Crystal record: WTiO4 (Cm)

The starting structure is that of TiO2 (C2/m), with half of the Ti replaced by W in one ordered arrangement.

Method
PBEsol: plane-wave DFT, gave the structure
r2SCAN: meta-GGA DFT, relaxed for itself

Computing times, on virtual CPUs of a shared Intel Xeon (Granite Rapids) server
Method | k-points | Work | Runs | Total CPU time
PBEsol | 5×4×4 to 8×8×5 | 3 cells of 12 to 36 atoms, relaxed | 65 | 5.2 h
r2SCAN | 6×5×5 or 8×8×5 | 2 cells of 12 to 24 atoms, relaxed | 16 | 69 min
This crystal was computed as one of a series. A total includes any relaxation, mostly from another method's geometry, and further runs for band edges, spin states, other properties or references, whose cells and meshes can differ.

The density of states is a broadened average over interpolated bands, and can be 20% or more from the value at the Fermi level itself.

Structure
The crystal is monoclinic (Cm). Its primitive cell in extended XYZ format, in Å:
12
Lattice="6.0672 -1.9428 -0.1678 6.0672 1.9428 -0.1678 -2.0684 0 6.1897" pbc="T T T"
O 0.03 0 2.01
O 6.203 0 3.937
O 1.91 0 -0.049
O 9.983 0 3.777
O 8.023 0 1.814
O 10.253 0 -0.198
O 1.935 0 3.912
O 4.066 0 1.904
Ti 8.149 0 4.279
Ti -0.218 0 4.075
W 1.923 0 1.719
W 10.207 0 1.755

Stability
At 0 K, the machine-learned potential PET-MAD-S 1.6 finds it unstable, with imaginary vibration at the zone centre (down to 29i cm⁻¹).

Properties
Method | Formation energy (eV/atom) | Density of states within 0.4 eV of E_F (states/eV per atom)
PBEsol | −2.452 | 0.23
r2SCAN | −2.570 | 0.19